Relaxed structures: LiCu2Si

Hydrostatic pressure was applied to LiCu2Si. The atoms and the lattice relaxed at each pressure.

LiCu2Si (Fm-3m), at 5 GPa, relaxed in PBEsol (VASP) (doubtful):
{"group": "Fm-3m", "cell": {"a": 5.614}, "sites": [["Cu", "8c", 0.25, 0.25, 0.25], ["Li", "4b", 0, 0, 0.5], ["Si", "4a", 0, 0, 0]]}

LiCu2Si (Fm-3m), at 5 GPa, relaxed in LDA (Quantum ESPRESSO):
{"group": "Fm-3m", "cell": {"a": 5.544}, "sites": [["Cu", "8c", 0.25, 0.25, 0.25], ["Li", "4b", 0, 0, 0.5], ["Si", "4a", 0, 0, 0]]}

LiCu2Si (Fm-3m), at 5 GPa, relaxed in r2SCAN (VASP):
{"group": "Fm-3m", "cell": {"a": 5.63}, "sites": [["Cu", "8c", 0.25, 0.25, 0.25], ["Li", "4b", 0, 0, 0.5], ["Si", "4a", 0, 0, 0]]}

LiCu2Si (Fm-3m), at 10 GPa, relaxed in PBEsol (VASP):
{"group": "Fm-3m", "cell": {"a": 5.552}, "sites": [["Cu", "8c", 0.25, 0.25, 0.25], ["Li", "4b", 0, 0, 0.5], ["Si", "4a", 0, 0, 0]]}

LiCu2Si (Fm-3m), at 10 GPa, relaxed in LDA (Quantum ESPRESSO):
{"group": "Fm-3m", "cell": {"a": 5.489}, "sites": [["Cu", "8c", 0.25, 0.25, 0.25], ["Li", "4b", 0, 0, 0.5], ["Si", "4a", 0, 0, 0]]}

LiCu2Si (Fm-3m), at 10 GPa, relaxed in r2SCAN (VASP):
{"group": "Fm-3m", "cell": {"a": 5.569}, "sites": [["Cu", "8c", 0.25, 0.25, 0.25], ["Li", "4b", 0, 0, 0.5], ["Si", "4a", 0, 0, 0]]}

LiCu2Si (Fm-3m), at 15 GPa, relaxed in PBEsol (VASP):
{"group": "Fm-3m", "cell": {"a": 5.499}, "sites": [["Cu", "8c", 0.25, 0.25, 0.25], ["Li", "4b", 0, 0, 0.5], ["Si", "4a", 0, 0, 0]]}

LiCu2Si (Fm-3m), at 15 GPa, relaxed in LDA (Quantum ESPRESSO):
{"group": "Fm-3m", "cell": {"a": 5.437}, "sites": [["Cu", "8c", 0.25, 0.25, 0.25], ["Li", "4b", 0, 0, 0.5], ["Si", "4a", 0, 0, 0]]}

LiCu2Si (Fm-3m), at 15 GPa, relaxed in r2SCAN (VASP):
{"group": "Fm-3m", "cell": {"a": 5.516}, "sites": [["Cu", "8c", 0.25, 0.25, 0.25], ["Li", "4b", 0, 0, 0.5], ["Si", "4a", 0, 0, 0]]}

LiCu2Si (Fm-3m), at 20 GPa, relaxed in PBEsol (VASP):
{"group": "Fm-3m", "cell": {"a": 5.452}, "sites": [["Cu", "8c", 0.25, 0.25, 0.25], ["Li", "4b", 0, 0, 0.5], ["Si", "4a", 0, 0, 0]]}

LiCu2Si (Fm-3m), at 20 GPa, relaxed in LDA (Quantum ESPRESSO):
{"group": "Fm-3m", "cell": {"a": 5.394}, "sites": [["Cu", "8c", 0.25, 0.25, 0.25], ["Li", "4b", 0, 0, 0.5], ["Si", "4a", 0, 0, 0]]}

LiCu2Si (Fm-3m), at 20 GPa, relaxed in r2SCAN (VASP):
{"group": "Fm-3m", "cell": {"a": 5.469}, "sites": [["Cu", "8c", 0.25, 0.25, 0.25], ["Li", "4b", 0, 0, 0.5], ["Si", "4a", 0, 0, 0]]}
